Relaxed structures: Fe2PtPdNi2

Films of Fe2PtPdNi2 with (101) faces were cut to different thicknesses. Each has the bulk's composition, and bare surfaces. Indices refer to the conventional cell of the ordered crystal (P4/mmm). The in-plane lattice was held at the bulk's, and all atoms relaxed.

The (101) surface of Fe2PtPdNi2 (P4/mmm), 5.1 Å film, spin-polarized, relaxed in r2SCAN:
12
Lattice="11.1104 0 0 0 2.6606 0 0 0 17.2185" pbc="T T F"
Fe 7.074 0 6.591
Pd 4.762 1.33 6.906
Ni 1.734 1.33 6.973
Pt 10.696 0 7.295
Ni 8.456 1.33 7.999
Fe 3.098 0 8.469
Fe 6.134 0 8.749
Ni 0.776 1.33 9.22
Pt 9.646 0 9.923
Ni 7.498 1.33 10.245
Pd 4.47 1.33 10.312
Fe 2.158 0 10.627

The (101) surface of Fe2PtPdNi2 (P4/mmm), 5.1 Å film, spin-polarized, relaxed in PBEsol:
12
Lattice="11.0611 0 0 0 2.6259 0 0 0 17.2185" pbc="T T F"
Fe 6.895 0 6.508
Pd 4.63 1.313 6.917
Ni 1.777 1.313 7.027
Pt 10.695 0 7.389
Ni 8.355 1.313 7.899
Fe 3.073 0 8.55
Fe 6.118 0 8.669
Ni 0.836 1.313 9.32
Pt 9.557 0 9.83
Ni 7.414 1.313 10.192
Pd 4.561 1.313 10.301
Fe 2.296 0 10.711

The (101) surface of Fe2PtPdNi2 (P4/mmm), 7.7 Å film, spin-polarized, relaxed in r2SCAN:
18
Lattice="11.1104 0 0 0 2.6606 0 0 0 19.7697" pbc="T T F"
Fe 7.125 0 6.671
Ni 1.446 1.33 6.766
Pd 4.916 1.33 7.193
Pt 10.464 0 7.267
Fe 2.804 0 8.167
Ni 8.397 1.33 8.198
Fe 6.408 0 8.947
Ni 0.92 1.33 9.132
Pt 9.858 0 9.885
Pd 4.303 1.33 9.885
Ni 7.686 1.33 10.638
Fe 2.198 0 10.823
Fe 5.801 0 11.603
Ni 0.209 1.33 11.571
Pt 9.252 0 12.503
Pd 3.69 1.33 12.576
Ni 7.16 1.33 13.004
Fe 1.481 0 13.098

The (101) surface of Fe2PtPdNi2 (P4/mmm), 7.7 Å film, spin-polarized, relaxed in PBEsol:
18
Lattice="11.0611 0 0 0 2.6259 0 0 0 19.7697" pbc="T T F"
Fe 7.07 0 6.706
Ni 1.434 1.313 6.763
Pd 4.895 1.313 7.24
Pt 10.407 0 7.285
Fe 2.782 0 8.213
Ni 8.337 1.313 8.22
Fe 6.378 0 8.988
Ni 0.893 1.313 9.114
Pt 9.814 0 9.885
Pd 4.284 1.313 9.885
Ni 7.674 1.313 10.656
Fe 2.189 0 10.782
Ni 0.23 1.313 11.549
Fe 5.786 0 11.556
Pt 9.222 0 12.485
Pd 3.673 1.313 12.53
Ni 7.133 1.313 13.007
Fe 1.497 0 13.064
